Relaxed structures: PbTiO3

In PbTiO3, one Pb atom in 8 was replaced by Si, Sc or Ir. All runs used one cell of 40 atoms, in which the atoms and the lattice relaxed.

PbTiO3 (P4mm), relaxed in SG4 (VASP) (doubtful: it relaxed to a cell whose proportions differ from the given one's by over 8%):
{"group": "P4mm", "cell": {"a": 3.882, "c": 4.153}, "sites": [["O", "1b", 0.5, 0.5, 0.8907], ["O", "2c", 0, 0.5, 0.3841], ["Pb", "1a", 0, 0, 0.9977], ["Ti", "1b", 0.5, 0.5, 0.4622]]}

PbTiO3 (P4mm), relaxed in r2SCAN0 (our DFT code):
{"group": "P4mm", "cell": {"a": 3.818, "c": 4.474}, "sites": [["O", "1b", 0.5, 0.5, 0.8631], ["O", "2c", 0, 0.5, 0.374], ["Pb", "1a", 0, 0, 0.0291], ["Ti", "1b", 0.5, 0.5, 0.4787]]}

Si substituting for Pb in PbTiO3 (P4mm), 1 in 8, relaxed in r2SCAN (our DFT code) (doubtful: the result may have an error that comes from the set-up or the analysis):
{"group": "I4mm", "cell": {"a": 10.754, "c": 9.249}, "sites": [["O", "8c", 0.1143, 0.1143, 0.82], ["O", "8c", 0.1257, 0.1257, 0.3144], ["O", "8d", 0, 0.2522, 0.5726], ["O", "8d", 0, 0.2618, 0.0718], ["O", "16e", 0.1265, 0.372, 0.814], ["Pb", "2a", 0, 0, 0.4804], ["Pb", "4b", 0, 0.5, 0.4899], ["Pb", "8c", 0.2461, 0.2461, 0.9893], ["Si", "2a", 0, 0, 0.906], ["Ti", "8d", 0, 0.2476, 0.2578], ["Ti", "8d", 0, 0.2543, 0.7607]]}

Si substituting for Pb in PbTiO3 (P4mm), 1 in 8, relaxed in PBEsol (our DFT code) (doubtful: the result may have an error that comes from the set-up or the analysis):
{"group": "I4mm", "cell": {"a": 10.757, "c": 8.979}, "sites": [["O", "8c", 0.1146, 0.1146, 0.8223], ["O", "8c", 0.1257, 0.1257, 0.3127], ["O", "8d", 0, 0.2501, 0.5696], ["O", "8d", 0, 0.2609, 0.065], ["O", "16e", 0.127, 0.3727, 0.8123], ["Pb", "2a", 0, 0, 0.4856], ["Pb", "4b", 0, 0.5, 0.4937], ["Pb", "8c", 0.2479, 0.2479, 0.9938], ["Si", "2a", 0, 0, 0.9116], ["Ti", "8d", 0, 0.2471, 0.2576], ["Ti", "8d", 0, 0.2541, 0.7644]]}

Si substituting for Pb in PbTiO3 (P4mm), 1 in 8, relaxed in SG4 (VASP) (doubtful: the result may have an error that comes from the set-up or the analysis):
{"group": "I4mm", "cell": {"a": 10.833, "c": 8.694}, "sites": [["O", "8c", 0.114, 0.114, 0.8226], ["O", "8c", 0.1258, 0.1258, 0.311], ["O", "8d", 0, 0.249, 0.566], ["O", "8d", 0, 0.2604, 0.0585], ["O", "16e", 0.127, 0.3727, 0.3103], ["Pb", "2a", 0, 0, 0.4913], ["Pb", "4b", 0, 0.5, 0.4991], ["Pb", "8c", 0.2496, 0.2496, 0.999], ["Si", "2a", 0, 0, 0.9138], ["Ti", "8d", 0, 0.2465, 0.2586], ["Ti", "8d", 0, 0.2541, 0.769]]}

Si substituting for Pb in PbTiO3 (P4mm), 1 in 8, relaxed in r2SCAN+rVV10 (our DFT code) (doubtful: the result may have an error that comes from the set-up or the analysis):
{"group": "I4mm", "cell": {"a": 10.833, "c": 8.727}, "sites": [["O", "8c", 0.1138, 0.1138, 0.1774], ["O", "8c", 0.1258, 0.1258, 0.6886], ["O", "8d", 0, 0.2493, 0.433], ["O", "8d", 0, 0.2609, 0.9403], ["O", "16e", 0.1273, 0.3727, 0.689], ["Pb", "2a", 0, 0, 0.5107], ["Pb", "4b", 0, 0.5, 0.0022], ["Pb", "8c", 0.2493, 0.2493, 0.0024], ["Si", "2a", 0, 0, 0.0858], ["Ti", "8d", 0, 0.2465, 0.742], ["Ti", "8d", 0, 0.2539, 0.2319]]}

Si substituting for Pb in PbTiO3 (P4mm), 1 in 8, relaxed in HSE06 (our DFT code) (doubtful: the result may have an error that comes from the set-up or the analysis):
{"group": "I4mm", "cell": {"a": 10.665, "c": 9.639}, "sites": [["O", "8c", 0.1149, 0.1149, 0.816], ["O", "8c", 0.1256, 0.1256, 0.3161], ["O", "8d", 0, 0.2557, 0.5784], ["O", "8d", 0, 0.2633, 0.0819], ["O", "16e", 0.126, 0.3716, 0.8159], ["Pb", "2a", 0, 0, 0.4726], ["Pb", "4b", 0, 0.5, 0.4846], ["Pb", "8c", 0.2442, 0.2442, 0.9821], ["Si", "2a", 0, 0, 0.9009], ["Ti", "8d", 0, 0.2486, 0.2579], ["Ti", "8d", 0, 0.2549, 0.7565]]}

Si substituting for Pb in PbTiO3 (P4mm), 1 in 8, relaxed in r2SCAN0 (our DFT code) (doubtful: the result may have an error that comes from the set-up or the analysis):
{"group": "I4mm", "cell": {"a": 10.687, "c": 9.221}, "sites": [["O", "8c", 0.1145, 0.1145, 0.8191], ["O", "8c", 0.1256, 0.1256, 0.3147], ["O", "8d", 0, 0.2527, 0.5739], ["O", "8d", 0, 0.2621, 0.0733], ["O", "16e", 0.1265, 0.3719, 0.8144], ["Pb", "2a", 0, 0, 0.4789], ["Pb", "4b", 0, 0.5, 0.4888], ["Pb", "8c", 0.2459, 0.2459, 0.9877], ["Si", "2a", 0, 0, 0.9085], ["Ti", "8d", 0, 0.2476, 0.2574], ["Ti", "8d", 0, 0.2541, 0.7602]]}

Sc substituting for Pb in PbTiO3 (P4mm), 1 in 8, spin-polarized, relaxed in r2SCAN (our DFT code) (doubtful: the result may have an error that comes from the set-up or the analysis):
40
Lattice="0 -0.1076 9.0322 7.6484 -0.0538 4.5161 0 7.588 4.4247" pbc="T T T"
O 1.879 1.87 3.854
Pb 3.878 3.713 4.658
O 7.643 1.68 6.029
O 1.907 -0.042 6.118
O 1.827 7.522 6.087
O 3.848 1.827 6.157
O 5.792 3.749 6.206
O 1.919 3.757 6.151
O 3.845 5.682 6.219
Ti 1.887 1.81 6.647
Ti 5.746 1.839 6.626
Ti 1.972 5.614 6.67
O 6.124 5.97 8.342
O 1.899 1.762 8.399
O 5.758 1.817 8.37
O 1.947 5.607 8.408
Pb 3.868 7.504 9.05
Pb 7.643 -0.094 9.076
Pb 7.643 3.709 9.103
Pb 3.759 3.659 9.174
Sc 7.643 7.282 9.54
O 5.73 -0.096 10.635
O 5.81 7.468 10.603
O 3.789 1.774 10.673
O 7.643 1.813 10.689
O 1.845 3.695 10.722
O 5.717 3.703 10.667
O 3.792 5.628 10.735
O 7.643 5.628 10.722
Ti 1.891 1.785 11.143
Ti 1.809 5.689 11.122
Ti 5.75 1.756 11.163
Ti 5.665 5.56 11.187
O 5.738 1.708 12.915
O 5.69 5.553 12.925
O 1.513 5.916 12.858
Pb 7.643 3.582 13.585
Pb 3.769 7.45 13.566
O 7.643 5.588 15.01
Ti 5.828 5.635 15.638

Sc substituting for Pb in PbTiO3 (P4mm), 1 in 8, spin-polarized, relaxed in PBEsol (our DFT code) (doubtful):
40
Lattice="0 -0.1038 8.749 7.6559 -0.0519 4.3745 0 7.5962 4.2893" pbc="T T T"
O 1.882 1.874 3.777
Pb 3.878 3.71 4.45
O 7.65 1.672 5.834
O 1.912 -0.038 5.938
O 1.828 7.531 5.916
O 3.85 1.834 5.98
O 1.922 3.766 5.966
O 5.804 3.759 6.032
O 3.849 5.689 6.039
Ti 1.895 1.825 6.412
Ti 5.752 1.842 6.394
Ti 1.973 5.623 6.459
O 6.127 5.948 8.107
O 1.931 1.796 8.176
O 5.762 1.822 8.152
O 1.963 5.608 8.207
Pb 3.87 7.516 8.724
Pb 7.65 -0.071 8.759
Pb 3.766 3.658 8.825
Pb 7.65 3.732 8.766
Sc 7.65 7.277 9.249
O 5.733 -0.09 10.313
O 5.723 3.714 10.34
O 5.816 7.479 10.291
O 3.794 1.782 10.354
O 7.65 1.819 10.381
O 1.841 3.707 10.406
O 3.795 5.637 10.414
O 7.65 5.634 10.434
Ti 1.821 5.686 10.734
Ti 1.892 1.79 10.768
Ti 5.75 1.773 10.786
Ti 5.671 5.571 10.833
O 1.517 5.896 12.481
O 5.714 1.744 12.551
O 5.681 5.556 12.582
Pb 7.65 3.593 13.109
Pb 3.774 7.465 13.098
O 7.65 5.601 14.533
Ti 5.823 5.635 15.109

Sc substituting for Pb in PbTiO3 (P4mm), 1 in 8, spin-polarized, relaxed in r2SCAN+rVV10 (our DFT code) (doubtful: the result may have an error that comes from the set-up or the analysis):
40
Lattice="0 -0.0832 8.6605 7.6838 -0.0416 4.3303 0 7.6346 4.2636" pbc="T T T"
O 1.903 1.894 3.765
Pb 3.875 3.744 4.408
O 7.678 1.705 5.815
O 1.922 -0.027 5.877
O 3.861 1.856 5.926
O 1.921 3.796 5.917
O 1.833 7.582 5.883
O 5.814 3.783 5.973
O 3.852 5.721 5.98
Ti 1.891 1.833 6.346
Ti 5.767 1.87 6.338
Ti 1.977 5.661 6.395
O 1.902 1.785 8.113
O 5.77 1.852 8.095
O 1.962 5.652 8.142
O 6.127 5.976 8.057
Pb 3.889 7.577 8.638
Pb 7.678 -0.056 8.656
Pb 3.797 3.702 8.738
Pb 7.678 3.78 8.672
Sc 7.678 7.359 9.153
O 5.75 -0.069 10.207
O 5.751 3.754 10.247
O 5.839 7.54 10.214
O 3.811 1.815 10.257
O 7.678 1.843 10.27
O 1.858 3.741 10.304
O 3.82 5.679 10.31
O 7.678 5.694 10.334
Ti 1.831 5.73 10.632
Ti 1.906 1.828 10.668
Ti 5.781 1.792 10.676
Ti 5.695 5.619 10.725
O 5.77 1.744 12.443
O 1.545 5.934 12.387
O 5.71 5.61 12.472
Pb 7.678 3.642 12.978
Pb 3.783 7.535 12.968
O 7.678 5.651 14.409
Ti 5.841 5.688 14.962

Sc substituting for Pb in PbTiO3 (P4mm), 1 in 8, spin-polarized, relaxed in HSE06 (our DFT code) (doubtful: the result may have an error that comes from the set-up or the analysis):
40
Lattice="0 -0.1389 9.3378 7.5909 -0.0695 4.6689 0 7.5307 4.5474" pbc="T T T"
O 1.828 1.85 3.901
Pb 3.871 3.676 4.87
O 7.585 1.64 6.184
O 1.895 -0.04 6.322
O 3.827 1.795 6.349
O 1.914 3.706 6.338
O 1.812 7.453 6.255
O 5.748 3.684 6.387
O 3.811 5.633 6.388
Ti 1.88 1.776 6.881
Ti 5.713 1.799 6.854
Ti 1.96 5.557 6.876
O 1.892 1.742 8.602
O 5.751 1.781 8.569
O 1.932 5.558 8.591
O 6.106 5.957 8.605
Pb 7.585 -0.14 9.449
Pb 7.585 3.638 9.45
Pb 3.84 7.399 9.393
Pb 3.709 3.607 9.539
Sc 7.585 7.167 9.834
O 5.768 7.384 10.924
O 5.684 -0.109 10.991
O 3.753 1.726 11.018
O 7.585 1.783 11.041
O 5.666 3.636 11.007
O 7.585 5.544 11.044
O 1.831 3.614 11.056
O 3.769 5.563 11.057
Ti 1.867 1.729 11.523
Ti 5.699 1.707 11.55
Ti 5.62 5.488 11.545
Ti 1.772 5.63 11.541
O 5.688 1.673 13.271
O 5.648 5.489 13.26
O 1.473 5.888 13.273
Pb 7.585 3.501 14.096
Pb 3.74 7.329 14.061
O 7.585 5.504 15.536
Ti 5.807 5.56 16.21

Sc substituting for Pb in PbTiO3 (P4mm), 1 in 8, spin-polarized, relaxed in r2SCAN0 (our DFT code) (doubtful: the result may have an error that comes from the set-up or the analysis):
40
Lattice="0 -0.0986 9.0318 7.5903 -0.0493 4.5159 0 7.5538 4.4317" pbc="T T T"
O 1.847 1.871 3.837
Pb 3.849 3.713 4.69
O 7.585 1.681 6.032
O 1.896 -0.01 6.104
O 1.813 7.495 6.106
O 3.816 1.824 6.16
O 1.904 3.738 6.16
O 5.735 3.709 6.184
O 3.797 5.658 6.188
Ti 1.871 1.797 6.65
Ti 5.704 1.832 6.636
Ti 1.952 5.595 6.672
O 1.852 1.733 8.374
O 5.732 1.822 8.353
O 1.935 5.593 8.387
O 6.094 5.972 8.377
Pb 7.585 -0.083 9.091
Pb 7.585 3.714 9.118
Pb 3.84 7.462 9.075
Pb 3.73 3.664 9.206
Sc 7.585 7.248 9.519
O 5.683 -0.06 10.62
O 5.766 7.446 10.622
O 3.762 1.775 10.676
O 7.585 1.823 10.677
O 1.844 3.659 10.7
O 5.675 3.689 10.675
O 3.782 5.609 10.704
O 7.585 5.605 10.727
Ti 5.708 1.747 11.166
Ti 1.875 1.783 11.152
Ti 5.627 5.545 11.188
Ti 1.778 5.67 11.154
O 5.727 1.684 12.89
O 5.644 5.543 12.903
O 1.485 5.923 12.892
Pb 7.585 3.571 13.611
Pb 3.739 7.412 13.591
O 7.585 5.563 15.042
Ti 5.801 5.621 15.67

Ir substituting for Pb in PbTiO3 (P4mm), 1 in 8, spin-polarized, relaxed in r2SCAN (our DFT code) (doubtful):
{"group": "I4mm", "cell": {"a": 10.944, "c": 8.823}, "sites": [["Ir", "2a", 0, 0, 0.8301], ["O", "8c", 0.1269, 0.1269, 0.3095], ["O", "8c", 0.1294, 0.1294, 0.8219], ["O", "8d", 0, 0.2492, 0.5764], ["O", "8d", 0, 0.2585, 0.0618], ["O", "16e", 0.1231, 0.3738, 0.3157], ["Pb", "2a", 0, 0, 0.4837], ["Pb", "4b", 0, 0.5, 0.4957], ["Pb", "8c", 0.2466, 0.2466, 0.4976], ["Ti", "8d", 0, 0.2478, 0.2573], ["Ti", "8d", 0, 0.257, 0.774]]}

Ir substituting for Pb in PbTiO3 (P4mm), 1 in 8, spin-polarized, relaxed in PBEsol (our DFT code) (doubtful: the result may have an error that comes from the set-up or the analysis):
{"group": "I4mm", "cell": {"a": 10.936, "c": 8.595}, "sites": [["Ir", "2a", 0, 0, 0.1699], ["O", "8c", 0.1272, 0.1272, 0.6938], ["O", "8c", 0.1291, 0.1291, 0.176], ["O", "8d", 0, 0.2469, 0.4265], ["O", "8d", 0, 0.2595, 0.9441], ["O", "16e", 0.123, 0.3736, 0.686], ["Pb", "2a", 0, 0, 0.5136], ["Pb", "4b", 0, 0.5, 0.4995], ["Pb", "8c", 0.2443, 0.2443, 0.4969], ["Ti", "8d", 0, 0.2479, 0.7425], ["Ti", "8d", 0, 0.2564, 0.2214]]}

Ir substituting for Pb in PbTiO3 (P4mm), 1 in 8, spin-polarized, relaxed in r2SCAN+rVV10 (our DFT code) (doubtful: the result may have an error that comes from the set-up or the analysis):
{"group": "I4mm", "cell": {"a": 10.979, "c": 8.492}, "sites": [["Ir", "2a", 0, 0, 0.1646], ["O", "8c", 0.1273, 0.1273, 0.6939], ["O", "8c", 0.1292, 0.1292, 0.1769], ["O", "8d", 0, 0.2468, 0.429], ["O", "8d", 0, 0.2587, 0.9451], ["O", "16e", 0.123, 0.3739, 0.6867], ["Pb", "2a", 0, 0, 0.5135], ["Pb", "4b", 0, 0.5, 0.4978], ["Pb", "8c", 0.2452, 0.2452, 0.4951], ["Ti", "8d", 0, 0.2476, 0.7409], ["Ti", "8d", 0, 0.2566, 0.2212]]}
